Relaxed structures: AlBN2

In AlBN2, a fraction x of the N atoms was replaced by P. Every composition used one cell of 16 atoms with 8 of these sites, and the atoms and the lattice relaxed.

AlBN2 (Imm2), relaxed in PBE+D3(BJ):
{"group": "Imm2", "cell": {"a": 2.674, "b": 25.232, "c": 4.554}, "sites": [["Al", "4d", 0, 0.164, 0.9502], ["Al", "4d", 0, 0.2729, 0.0152], ["B", "2a", 0, 0, 0.2136], ["B", "2b", 0, 0.5, 0.2139], ["B", "4d", 0, 0.3737, 0.9021], ["N", "2a", 0, 0, 0.8795], ["N", "2b", 0, 0.5, 0.8809], ["N", "4d", 0, 0.118, 0.26], ["N", "4d", 0, 0.2756, 0.6065], ["N", "4d", 0, 0.3415, 0.1721]]}

AlBP2 (Imm2), relaxed in PBE+D3(BJ):
{"group": "Imm2", "cell": {"a": 3.305, "b": 30.018, "c": 5.696}, "sites": [["Al", "4d", 0, 0.1643, 0.9564], ["Al", "4d", 0, 0.274, 0.8983], ["B", "2a", 0, 0, 0.023], ["B", "2b", 0, 0.5, 0.0234], ["B", "4d", 0, 0.3777, 0.0312], ["P", "2a", 0, 0, 0.3569], ["P", "2b", 0, 0.5, 0.3572], ["P", "4d", 0, 0.1063, 0.6848], ["P", "4d", 0, 0.2787, 0.3051], ["P", "4d", 0, 0.3466, 0.744]]}
